Computed properties of LaPt3Ga4 (P4/mmm)

This crystal was modelled from SrPt3Ga4 (P4/mmm) by replacing Sr by La.

We optimised the atoms and lattice with plane-wave PBEsol, keeping the symmetry. For comparison we relaxed it with the hybrid HSE06, the machine-learned potential PET-OMAD-S and r2SCAN.

Computing times, on virtual CPUs of a shared AMD EPYC server
Method | k-points | One run
PBEsol | 9×9×5 | 35 s on 1 CPU
r2SCAN | 9×9×5 | 57 s on 1 CPU
HSE06 | 7×7×4 | 49 s on 4 CPUs
PET-OMAD-S | n/a | under 1 s on 1 CPU
One run is the wall time to compute the 8-atom cell from scratch, at fixed geometry with those k-points, plus any analysis of its bands, orbitals and charges, which differs between methods.

PBEsol: This metal's shear constants change too much with the k-mesh or smearing to give. HSE06 tends to make a metal's bands too wide and its moments too large, so a GGA is often nearer to measurement. The density of states is a broadened average over interpolated bands, and can be 20% or more from the value at the Fermi level itself.

{"space_group": "P4/mmm (No. 123)", "abc_angstrom": [4.216, 4.216, 8.378], "angles": [90, 90, 90], "sites": [["Ga", "4i", 0, 0.5, 0.327], ["La", "1a", 0, 0, 0], ["Pt", "1b", 0, 0, 0.5], ["Pt", "2h", 0.5, 0.5, 0.1597]]}

Formation energy (eV/atom): PBEsol gives −0.805, HSE06 gives −0.934, PET-OMAD-S gives −0.787, r2SCAN gives −0.890
Volume per atom (Å³): PBEsol gives 18.61, HSE06 gives 18.98, PET-OMAD-S gives 18.64, r2SCAN gives 18.92
Bulk modulus (GPa): PBEsol gives 130, HSE06 gives 126, PET-OMAD-S gives 117
Density of states at E_F (states/eV per atom): PBEsol gives 0.47, HSE06 gives 0.47, r2SCAN gives 0.44
Highest phonon at Γ (cm⁻¹): PBEsol gives 204, HSE06 gives 202, PET-OMAD-S gives 195

It has no band gap in PBEsol, and the states at the Fermi level are mainly Ga p and Pt d. It has none in HSE06 either.

At 0 K, HSE06 finds no imaginary vibration at the zone centre, though PET-OMAD-S finds a vibration that is very soft or unstable.